Crystal record: SbB7N8 (Amm2)

This crystal was modelled from AlB7N8 (Amm2; itself made from BN by substitution) by replacing Al by Sb.

VASP relaxed the cell in rev-vdW-DF2, with PBE PAW potentials (B, N, Sb), a 520 eV cutoff, Gaussian smearing of 0.1 eV.

Computing times, on virtual CPUs of a shared server
Method | k-points | One run
rev-vdW-DF2 (VASP) | 12×4×4 | 4.6 min on 1 CPU
SCAN (VASP) | 12×4×4 | 2.8 min on 6 CPUs
One run is the wall time to compute the 16-atom cell from scratch, at fixed geometry with those k-points, plus any analysis of its bands, orbitals and charges, which differs between methods.

An atom moved by 0.9 Å as the cell relaxed, so its bonds may not be those that it was built with. A machine-learned potential finds that this structure, once disturbed, distorts and gains at least 348 meV per atom. The density of states is a broadened average over interpolated bands, and can be 20% or more from the value at the Fermi level itself. The orbitals' densities at the program's own Fermi level add up to more than the rev-vdW-DF2 density of states. Two such values in three are over 10% too low, and some by half.

Orthorhombic, Amm2 (No. 38), with a = 2.583 Å, b = 13.107 Å, c = 9.543 Å
B 2a (0, 0, 0.023), 4e (1/2, 0.2503, 0.023), 2b (1/2, 0, 0.811), 4d (0, 0.2505, 0.273), 2a (0, 0, 0.600)
N 2b (1/2, 0, 0.085), 4e (1/2, 0.2504, 0.356), 2a (0, 0, 0.877), 4d (0, 0.2509, 0.106), 2b (1/2, 0, 0.666), 2a (0, 0, 0.457)
Sb 2b (1/2, 0, 0.298)

Property | rev-vdW-DF2
Formation energy (eV/atom) | −0.697
Volume per atom (Å³) | 10.09
Density of states within 0.4 eV of E_F (states/eV per atom) | 0.17

It has no band gap in rev-vdW-DF2.